Monoclinic TaNb3P4O4 from first principles

TaNb3P4O4 was built from TaNO (C2/m) by replacing 75% of the Ta by Nb in an ordered pattern, then replacing N by P.

Structure relaxed by r2SCAN in our DFT code. Relaxed separately: PBEsol (our DFT code) and the hybrid HSE06 (our DFT code).

Computing times, on virtual CPUs of a shared AMD EPYC server
Method | k-points | One run
r2SCAN (our DFT code) | 9×9×5 | 2.4 min on 2 CPUs
PBEsol (our DFT code) | 9×9×5 | 2.7 min on 1 CPU
r2SCAN+D3(BJ) (our DFT code) | 9×9×5 | 2.2 min on 4 CPUs
HSE06 (our DFT code) | 9×9×5 | 1.8 min on 12 CPUs
One run is the wall time to compute the 12-atom cell from scratch, at fixed geometry with those k-points, plus any analysis of its bands, orbitals and charges, which differs between methods.

The cell's proportions changed by 34% as it relaxed. A machine-learned potential finds that this structure, once disturbed, distorts and gains at least 85 meV per atom. The formation energy's elemental references include orthorhombic P. HSE06 tends to make a metal's bands too wide and its moments too large, so a GGA is often nearer to measurement. The density of states is a broadened average over interpolated bands, and can be 20% or more from the value at the Fermi level itself.

Monoclinic, Cm (No. 8), with a = 17.611 Å, b = 3.868 Å, c = 7.140 Å, β = 109.2°
P 2a (0.9560, 0, 0.204), 2a (0.0435, 0, 0.794), 2a (0.7620, 0, 0.835), 2a (0.2391, 0, 0.175)
O 2a (0.8566, 0, 0.513), 2a (0.1404, 0, 0.487), 2a (0.5959, 0, 0.176), 2a (0.4055, 0, 0.821)
Nb 2a (0.9081, 0, 0.816), 2a (0.0931, 0, 0.181), 2a (0.1709, 0, 0.754)
Ta 2a (0.8288, 0, 0.244)

Property | Method and value
Formation energy (eV/atom) | r2SCAN gives −1.317, PBEsol gives −1.175, HSE06 gives −1.211
Volume per atom (Å³) | r2SCAN gives 19.14, PBEsol gives 18.43, HSE06 gives 18.95
Density of states within 0.4 eV of E_F (states/eV per atom) | r2SCAN gives 0.25, PBEsol gives 0.36
Highest phonon at Γ (cm⁻¹) | r2SCAN gives 760, PBEsol gives 774

It has no band gap in r2SCAN, and the states at the Fermi level are mainly P p and Nb d. PBEsol in the program VASP has no result, as its relaxation didn't settle in 14 steps. The machine-learned potential MACE-MPA-0 has no result, as it relaxes the crystal to another structure.

At 0 K, r2SCAN finds it unstable, with imaginary vibration at the zone centre (down to 72i cm⁻¹).